Computed properties of Cu3Ag3Al2 (P21/m)

This crystal was derived from Cu3Al (Pmmn) by making a 2 + 2 superlattice of Cu and Ag (100) planes.

How was it computed?
r2SCAN: meta-GGA DFT (our DFT code), gave the structure
HSE06: hybrid DFT (our DFT code), relaxed for itself
PBEsol: plane-wave DFT (our DFT code), relaxed for itself
SevenNet-l3i5: machine-learned potential, relaxed for itself

Computing times, on virtual CPUs of a shared Intel Xeon server
Method | k-points | One run
r2SCAN (our DFT code) | 7×6×4 | 2.3 min on 2 CPUs
PBEsol (our DFT code) | 7×6×4 | 3.2 min on 1 CPU
OFR2 (VASP) | 7×6×4 | not given
r2SCAN+rVV10 (our DFT code) | 7×6×4 | 2 min on 2 CPUs
HSE06 (our DFT code) | 7×6×4 | 2.2 min on 12 CPUs
SevenNet-l3i5 | n/a | 1 s on 1 CPU
One run is the wall time to compute the 16-atom cell from scratch, at fixed geometry with those k-points, plus any analysis of its bands, orbitals and charges, which differs between methods.

HSE06 tends to make a metal's bands too wide and its moments too large, so a GGA is often nearer to measurement. The density of states is a broadened average over interpolated bands, and can be 20% or more from the value at the Fermi level itself. The k-mesh alone can make changes of about 3% in the density of states, so its trend here is hardly resolved.

What does the calculation predict?
Property | r2SCAN | HSE06 | PBEsol | SevenNet-l3i5
Formation energy (eV/atom) | −0.051 | −0.072 | −0.093 | −0.090
Volume per atom (Å³) | 14.47 | 14.85 | 14.21 | 14.89
Bulk modulus (GPa) | n/a | n/a | 132 | 112
Density of states within 0.4 eV of E_F (states/eV per atom) | 0.29 | 0.25 | 0.30 | n/a

It has no band gap in r2SCAN. It has none in HSE06 either.

What is known of its stability?
At 0 K, PBEsol finds no imaginary vibration at the zone centre.

Where are the atoms?
{"space_group": "P21/m (No. 11)", "abc_angstrom": [4.771, 5.501, 8.818], "angles": [90, 90.05, 90], "sites": [["Al", "2e", 0.1689, 0.25, 0.3506], ["Al", "2e", 0.1729, 0.25, 0.8901], ["Ag", "2e", 0.1627, 0.75, 0.3625], ["Cu", "2e", 0.8406, 0.25, 0.1114], ["Ag", "4f", 0.6666, 0.0032, 0.3647], ["Cu", "4f", 0.3342, 0.0049, 0.1131]]}